Relaxed structures: YAuAgIn

In YAuAgIn, a fraction x of the In atoms was replaced by Ga. Every composition used one cell of 12 atoms with 3 of these sites, and the atoms and the lattice relaxed.

YAuAgIn (Imm2), relaxed in PBEsol (our DFT code):
{"group": "Imm2", "cell": {"a": 4.86, "b": 4.868, "c": 6.87}, "sites": [["Ag", "2b", 0, 0.5, 0.7506], ["Au", "2b", 0, 0.5, 0.2495], ["In", "2a", 0, 0, 0.4998], ["Y", "2a", 0, 0, 0]]}

YAuAgIn (Imm2), relaxed in SOGGA (VASP):
{"group": "Imm2", "cell": {"a": 4.839, "b": 4.846, "c": 6.84}, "sites": [["Ag", "2b", 0, 0.5, 0.7506], ["Au", "2b", 0, 0.5, 0.2496], ["In", "2a", 0, 0, 0.4998], ["Y", "2a", 0, 0, 0]]}

YAuAgIn (Imm2), relaxed in r2SCAN (our DFT code):
{"group": "Imm2", "cell": {"a": 4.908, "b": 4.916, "c": 6.935}, "sites": [["Ag", "2b", 0, 0.5, 0.7506], ["Au", "2b", 0, 0.5, 0.2496], ["In", "2a", 0, 0, 0.4998], ["Y", "2a", 0, 0, 0]]}

YAuAgIn (Imm2), relaxed in HSE06 (our DFT code):
{"group": "Imm2", "cell": {"a": 4.918, "b": 4.925, "c": 6.951}, "sites": [["Ag", "2b", 0, 0.5, 0.7505], ["Au", "2b", 0, 0.5, 0.2498], ["In", "2a", 0, 0, 0.4997], ["Y", "2a", 0, 0, 0]]}

Y3Au3Ag3In2Ga (Imm2), relaxed in SOGGA (VASP):
{"group": "Imm2", "cell": {"a": 4.826, "b": 14.402, "c": 6.773}, "sites": [["Ag", "2b", 0, 0.5, 0.2303], ["Ag", "4d", 0, 0.1597, 0.2627], ["Au", "2b", 0, 0.5, 0.7688], ["Au", "4d", 0, 0.1602, 0.7381], ["Ga", "2a", 0, 0, 0.4999], ["In", "4d", 0, 0.3366, 0.5], ["Y", "2a", 0, 0, 0.9993], ["Y", "4d", 0, 0.3272, 0.0001]]}

Y3Au3Ag3In2Ga (Imm2), relaxed in r2SCAN (our DFT code):
{"group": "Imm2", "cell": {"a": 4.898, "b": 14.604, "c": 6.864}, "sites": [["Ag", "2b", 0, 0.5, 0.2319], ["Ag", "4d", 0, 0.16, 0.2621], ["Au", "2b", 0, 0.5, 0.7677], ["Au", "4d", 0, 0.1602, 0.7385], ["Ga", "2a", 0, 0, 0.4997], ["In", "4d", 0, 0.3363, 0.4999], ["Y", "2a", 0, 0, 0.9995], ["Y", "4d", 0, 0.3277, 0.0001]]}

Y3Au3Ag3In2Ga (Imm2), relaxed in HSE06 (our DFT code):
{"group": "Imm2", "cell": {"a": 4.901, "b": 14.634, "c": 6.889}, "sites": [["Ag", "2b", 0, 0.5, 0.2336], ["Ag", "4d", 0, 0.1607, 0.2607], ["Au", "2b", 0, 0.5, 0.7657], ["Au", "4d", 0, 0.1611, 0.7401], ["Ga", "2a", 0, 0, 0.4998], ["In", "4d", 0, 0.3358, 0.4998], ["Y", "2a", 0, 0, 0.9993], ["Y", "4d", 0, 0.3288, 0.0002]]}

Y3Au3Ag3InGa2 (Imm2), unstable to distortion according to a learned potential, relaxed in r2SCAN (our DFT code):
{"group": "Imm2", "cell": {"a": 4.857, "b": 14.495, "c": 6.819}, "sites": [["Ag", "2b", 0, 0.5, 0.2652], ["Ag", "4d", 0, 0.171, 0.2448], ["Au", "2b", 0, 0.5, 0.7354], ["Au", "4d", 0, 0.1714, 0.7552], ["Ga", "4d", 0, 0.3311, 0.4996], ["In", "2a", 0, 0, 0.5], ["Y", "2a", 0, 0, 0.9996], ["Y", "4d", 0, 0.3364, 0.0003]]}

YAuAgGa (Imm2), relaxed in PBEsol (our DFT code):
{"group": "Imm2", "cell": {"a": 4.748, "b": 4.765, "c": 6.726}, "sites": [["Ag", "2b", 0, 0.5, 0.7512], ["Au", "2b", 0, 0.5, 0.2491], ["Ga", "2a", 0, 0, 0.4997], ["Y", "2a", 0, 0, 0]]}

YAuAgGa (Imm2), relaxed in SOGGA (VASP):
{"group": "Imm2", "cell": {"a": 4.725, "b": 4.741, "c": 6.696}, "sites": [["Ag", "2b", 0, 0.5, 0.7512], ["Au", "2b", 0, 0.5, 0.2491], ["Ga", "2a", 0, 0, 0.4997], ["Y", "2a", 0, 0, 0]]}

YAuAgGa (Imm2), relaxed in HSE06 (our DFT code):
{"group": "Imm2", "cell": {"a": 4.803, "b": 4.818, "c": 6.806}, "sites": [["Ag", "2b", 0, 0.5, 0.751], ["Au", "2b", 0, 0.5, 0.2494], ["Ga", "2a", 0, 0, 0.4996], ["Y", "2a", 0, 0, 0.0001]]}
